Relaxed structures: Cu2ZnSnS4

In Cu2ZnSnS4, one Cu atom in 10 was replaced by Ag, Cd or Pb. All runs used one cell of 40 atoms, in which the atoms and the lattice relaxed.

Ag substituting for Cu in Cu2ZnSnS4 (I-42m), 1 in 10, relaxed in r2SCAN:
{"group": "I-4", "cell": {"a": 12.128, "c": 10.934}, "sites": [["Ag", "2d", 0, 0.5, 0.75], ["Cu", "2c", 0, 0.5, 0.25], ["Cu", "8g", 0.0991, 0.1958, 0.7522], ["Cu", "8g", 0.1026, 0.2003, 0.25], ["S", "8g", 0.0488, 0.8468, 0.3648], ["S", "8g", 0.0492, 0.336, 0.6218], ["S", "8g", 0.0496, 0.8539, 0.8689], ["S", "8g", 0.0544, 0.3513, 0.1341], ["S", "8g", 0.244, 0.7457, 0.6335], ["Sn", "2b", 0, 0, 0.5], ["Sn", "8g", 0.101, 0.7015, 0.0038], ["Zn", "2a", 0, 0, 0], ["Zn", "8g", 0.1011, 0.7019, 0.4952]]}

Ag substituting for Cu in Cu2ZnSnS4 (I-42m), 1 in 10, relaxed in PBEsol:
{"group": "I-4", "cell": {"a": 12.059, "c": 10.824}, "sites": [["Ag", "2d", 0, 0.5, 0.75], ["Cu", "2c", 0, 0.5, 0.25], ["Cu", "8g", 0.0993, 0.1955, 0.7523], ["Cu", "8g", 0.1026, 0.2005, 0.2498], ["S", "8g", 0.0479, 0.3359, 0.6247], ["S", "8g", 0.0489, 0.8455, 0.363], ["S", "8g", 0.0494, 0.8551, 0.8668], ["S", "8g", 0.0556, 0.3519, 0.1358], ["S", "8g", 0.2433, 0.7456, 0.6353], ["Sn", "2b", 0, 0, 0.5], ["Sn", "8g", 0.1008, 0.7012, 0.0033], ["Zn", "2a", 0, 0, 0], ["Zn", "8g", 0.1012, 0.702, 0.4957]]}

Ag substituting for Cu in Cu2ZnSnS4 (I-42m), 1 in 10, relaxed in r2SCAN+rVV10:
{"group": "I-4", "cell": {"a": 12.077, "c": 10.882}, "sites": [["Ag", "2d", 0, 0.5, 0.75], ["Cu", "2c", 0, 0.5, 0.25], ["Cu", "8g", 0.099, 0.1957, 0.7524], ["Cu", "8g", 0.1028, 0.2004, 0.25], ["S", "8g", 0.0488, 0.8465, 0.3644], ["S", "8g", 0.0489, 0.3358, 0.6222], ["S", "8g", 0.0497, 0.8542, 0.8686], ["S", "8g", 0.0546, 0.3514, 0.1344], ["S", "8g", 0.2438, 0.7455, 0.6339], ["Sn", "2b", 0, 0, 0.5], ["Sn", "8g", 0.101, 0.7014, 0.0038], ["Zn", "2a", 0, 0, 0], ["Zn", "8g", 0.1013, 0.702, 0.4952]]}

Cd substituting for Cu in Cu2ZnSnS4 (I-42m), 1 in 10, relaxed in r2SCAN:
{"group": "I-4", "cell": {"a": 12.205, "c": 10.921}, "sites": [["Cd", "2d", 0, 0.5, 0.75], ["Cu", "2c", 0, 0.5, 0.25], ["Cu", "8g", 0.0997, 0.1958, 0.7532], ["Cu", "8g", 0.1018, 0.1996, 0.2499], ["S", "8g", 0.0481, 0.3354, 0.6215], ["S", "8g", 0.0486, 0.8566, 0.8672], ["S", "8g", 0.0499, 0.8457, 0.3647], ["S", "8g", 0.0571, 0.3521, 0.1363], ["S", "8g", 0.2421, 0.7462, 0.6345], ["Sn", "2b", 0, 0, 0.5], ["Sn", "8g", 0.099, 0.7049, 0.0063], ["Zn", "2a", 0, 0, 0], ["Zn", "8g", 0.1035, 0.7027, 0.4937]]}

Cd substituting for Cu in Cu2ZnSnS4 (I-42m), 1 in 10, relaxed in PBEsol:
{"group": "I-4", "cell": {"a": 12.132, "c": 10.816}, "sites": [["Cd", "2d", 0, 0.5, 0.75], ["Cu", "2c", 0, 0.5, 0.25], ["Cu", "8g", 0.0999, 0.1957, 0.7534], ["Cu", "8g", 0.1017, 0.1998, 0.2499], ["S", "8g", 0.0475, 0.3344, 0.623], ["S", "8g", 0.0484, 0.8576, 0.8652], ["S", "8g", 0.0501, 0.8446, 0.3627], ["S", "8g", 0.058, 0.3524, 0.1381], ["S", "8g", 0.2413, 0.7461, 0.6362], ["Sn", "2b", 0, 0, 0.5], ["Sn", "8g", 0.0988, 0.705, 0.0061], ["Zn", "2a", 0, 0, 0], ["Zn", "8g", 0.1036, 0.7026, 0.4939]]}

Cd substituting for Cu in Cu2ZnSnS4 (I-42m), 1 in 10, relaxed in r2SCAN+rVV10:
{"group": "I-4", "cell": {"a": 12.154, "c": 10.867}, "sites": [["Cd", "2d", 0, 0.5, 0.75], ["Cu", "2c", 0, 0.5, 0.25], ["Cu", "8g", 0.0995, 0.196, 0.7532], ["Cu", "8g", 0.1018, 0.1996, 0.25], ["S", "8g", 0.048, 0.3352, 0.6215], ["S", "8g", 0.0486, 0.8568, 0.8669], ["S", "8g", 0.05, 0.8456, 0.3642], ["S", "8g", 0.0573, 0.3522, 0.1367], ["S", "8g", 0.2417, 0.7461, 0.6349], ["Sn", "2b", 0, 0, 0.5], ["Sn", "8g", 0.099, 0.705, 0.0065], ["Zn", "2a", 0, 0, 0], ["Zn", "8g", 0.1036, 0.7027, 0.4936]]}

Pb substituting for Cu in Cu2ZnSnS4 (I-42m), 1 in 10, relaxed in r2SCAN:
{"group": "I-4", "cell": {"a": 12.227, "c": 11.055}, "sites": [["Cu", "2c", 0, 0.5, 0.25], ["Cu", "8g", 0.0968, 0.1963, 0.754], ["Cu", "8g", 0.1042, 0.1982, 0.2501], ["Pb", "2d", 0, 0.5, 0.75], ["S", "8g", 0.0485, 0.8482, 0.3606], ["S", "8g", 0.0495, 0.8549, 0.8701], ["S", "8g", 0.0542, 0.3224, 0.6047], ["S", "8g", 0.057, 0.3512, 0.1387], ["S", "8g", 0.237, 0.7419, 0.6363], ["Sn", "2b", 0, 0, 0.5], ["Sn", "8g", 0.1017, 0.7083, 0.0141], ["Zn", "2a", 0, 0, 0], ["Zn", "8g", 0.1037, 0.7049, 0.4869]]}

Pb substituting for Cu in Cu2ZnSnS4 (I-42m), 1 in 10, relaxed in PBEsol:
{"group": "I-4", "cell": {"a": 12.154, "c": 10.946}, "sites": [["Cu", "2c", 0, 0.5, 0.25], ["Cu", "8g", 0.0973, 0.1958, 0.7551], ["Cu", "8g", 0.1039, 0.1987, 0.2501], ["Pb", "2d", 0, 0.5, 0.75], ["S", "8g", 0.0487, 0.8472, 0.3585], ["S", "8g", 0.0495, 0.8562, 0.868], ["S", "8g", 0.0533, 0.3204, 0.6063], ["S", "8g", 0.058, 0.3517, 0.1405], ["S", "8g", 0.2366, 0.7422, 0.6379], ["Sn", "2b", 0, 0, 0.5], ["Sn", "8g", 0.1013, 0.708, 0.0134], ["Zn", "2a", 0, 0, 0], ["Zn", "8g", 0.1042, 0.705, 0.4872]]}

Pb substituting for Cu in Cu2ZnSnS4 (I-42m), 1 in 10, relaxed in r2SCAN+rVV10:
{"group": "I-4", "cell": {"a": 12.171, "c": 11.005}, "sites": [["Cu", "2c", 0, 0.5, 0.25], ["Cu", "8g", 0.0964, 0.197, 0.754], ["Cu", "8g", 0.1043, 0.1981, 0.2504], ["Pb", "2d", 0, 0.5, 0.75], ["S", "8g", 0.0487, 0.8483, 0.3598], ["S", "8g", 0.0495, 0.855, 0.8699], ["S", "8g", 0.0541, 0.3221, 0.6041], ["S", "8g", 0.0573, 0.3512, 0.1394], ["S", "8g", 0.2363, 0.7416, 0.6368], ["Sn", "2b", 0, 0, 0.5], ["Sn", "8g", 0.1017, 0.7086, 0.0147], ["Zn", "2a", 0, 0, 0], ["Zn", "8g", 0.1039, 0.705, 0.4864]]}
